Monoclinic Hf3TiNb2N6 from first principles

The starting structure is that of HfN (Fm-3m), with 1/6 of the Hf replaced by Ti and 1/3 of the Hf replaced by Nb in one ordered arrangement.

Structure relaxed by PBE in the program Quantum ESPRESSO. Relaxed separately: the machine-learned potential PET-OMAD-S.

Computing times, on virtual CPUs of a shared server
Method | k-points | One run
PBE (Quantum ESPRESSO) | 10×5×10 | 3 min on 16 CPUs
r2SCAN (VASP) | 10×5×10 | not given
PET-OMAD-S | n/a | under 1 s on 1 CPU
One run is the wall time to compute the 12-atom cell from scratch, at fixed geometry with those k-points, plus any analysis of its bands, orbitals and charges, which differs between methods.

The density of states is a broadened average over interpolated bands, and can be 20% or more from the value at the Fermi level itself.

The crystal is monoclinic (C2/m). Its primitive cell in fractional coordinates:
a, b, c = 3.16, 6.309, 7.069 Å; α, β, γ = 103.62°, 102.91°, 90°
N 0.9996 0.2456 0.9993
N 0.0004 0.7544 0.0007
N 0.6673 0.5802 0.3346
N 0.6618 0.0857 0.3236
N 0.3382 0.9143 0.6764
N 0.3327 0.4198 0.6654
Ti 0.5 0 0
Nb 0.8313 0.1564 0.6627
Nb 0.1687 0.8436 0.3373
Hf 0.8341 0.6742 0.6682
Hf 0.5 0.5 0
Hf 0.1659 0.3258 0.3318

Method | Formation energy (eV/atom) | Volume per atom (Å³) | Bulk modulus (GPa) | Density of states within 0.4 eV of E_F (states/eV per atom)
PBE | −1.496 | 11.11 | n/a | 0.37
PET-OMAD-S | −1.693 | 10.77 | 257 | n/a

It has no band gap in PBE, and the states at the Fermi level are mainly Nb d, Hf d and Ti d.

At 0 K, PET-OMAD-S finds it unstable, with imaginary vibration in a supercell of 24 atoms (down to 123i cm⁻¹).